Tetragonal GaNbO4 from first principles

GaNbO4 was built from ScNbO4 (P-4m2; itself made from HfO2 by substitution) by replacing Sc by Ga.

Method
Structure relaxed by PBEsol in the program ABINIT. Also run on that structure: G0W0@PBEsol (VASP). Relaxed separately: the machine-learned potential MACE-MPA-0+D3(BJ) and LDA (VASP).

Computing times, on virtual CPUs of a shared server
Method | k-points | One run
PBEsol (ABINIT) | 7×7×5 | 2.5 min on 2 CPUs
LDA (VASP) | 7×7×5 | not given
G0W0@PBEsol (VASP) | 3×3×2 | not given
MACE-MPA-0+D3(BJ) | n/a | under 1 s on 1 CPU
One run is the wall time to compute the 6-atom cell from scratch, at fixed geometry with those k-points, plus any analysis of its bands, orbitals and charges, which differs between methods.

A machine-learned potential finds that this structure, once disturbed, distorts and gains at least 50 meV per atom. The G0W0@PBEsol gap is rough, as its k-mesh is coarse.

Structure
Tetragonal, P-4m2 (No. 115), with a = 3.407 Å, c = 5.246 Å
O 2g (1/2, 0, 0.321), 2g (0, 1/2, 0.163)
Ga 1c (1/2, 1/2, 1/2)
Nb 1a (0, 0, 0)

Nb has 8 O at 1.90 to 2.40 Å; Ga has 8 O at 1.94 to 2.46 Å.

Properties
Property | Method and value
Band gap (eV) | PBEsol gives 2.36, G0W0@PBEsol gives 3.69, LDA gives 2.38
Formation energy (eV/atom) | PBEsol gives −2.311, MACE-MPA-0+D3(BJ) gives −2.346
Volume per atom (Å³) | PBEsol gives 10.15, MACE-MPA-0+D3(BJ) gives 10.47, LDA gives 9.89
Harmonic-mean hole mass (m_e) | LDA gives 1.10

In PBEsol the gap is direct; the valence edge is mainly O p; the conduction edge is mainly Nb d.

Stability
At 0 K, MACE-MPA-0+D3(BJ) finds it unstable against strain.